Computed properties of LiCrNbO4 (Imma)

LiCrNbO4 was built from LiFeNbO4 (Imma) by replacing Fe by Cr.

How was it computed?
LDA: plane-wave DFT (Quantum ESPRESSO), gave the structure
MACE-MPA-0: machine-learned potential, relaxed for itself

Computing times, on virtual CPUs of a shared server
Method | k-points | One run
LDA (Quantum ESPRESSO) | 7×7×7 | 2.1 min on 16 CPUs
MACE-MPA-0 | n/a | under 1 s on 1 CPU
One run is the wall time to compute the 14-atom cell from scratch, at fixed geometry with those k-points, plus any analysis of its bands, orbitals and charges, which differs between methods.

The density of states is a broadened average over interpolated bands, and can be 20% or more from the value at the Fermi level itself. LDA often misses the gap of magnetic compounds like this one. Bulk LiCrNbO4 was computed with parallel spins. At its relaxed geometry under LDA, one antiparallel start ends about 75 meV per magnetic atom higher, and no other order was tried.

Where are the atoms?
The crystal is orthorhombic (Imma). Its primitive cell in POSCAR format:
LiCrNbO4
1.0
-2.9633 4.0922 2.9448
2.9633 4.0922 -2.9448
-2.9633 -4.0922 -2.9448
Li O Cr Nb
2 8 2 2
Direct
0.123 0.373 0.75
0.877 0.627 0.25
0.2554 0.7835 0.0281
0.2554 0.2273 0.4719
0.7446 0.7727 0.5281
0.7446 0.2165 0.9719
0.2517 0.2407 0.011
0.7297 0.2407 0.489
0.7483 0.7593 0.989
0.2703 0.7593 0.511
0.5 0 0.5
0 0 0
0.5 0 0
0.5 0.5 0.5

What is known of its stability?
At 0 K, MACE-MPA-0 finds it unstable, with imaginary vibration at the zone centre (down to 80i cm⁻¹).

What does the calculation predict?
Property | LDA | MACE-MPA-0
Formation energy (eV/atom) | −2.515 | n/a
Spin moment per atom (μB) | 0.35 | n/a
Volume per atom (Å³) | 10.20 | 11.34
Bulk modulus (GPa) | n/a | 114
Density of states within 0.4 eV of E_F (states/eV per atom) | 0.25 | n/a

It has no band gap in LDA, and the states at the Fermi level are mainly Nb d, Cr d and O p.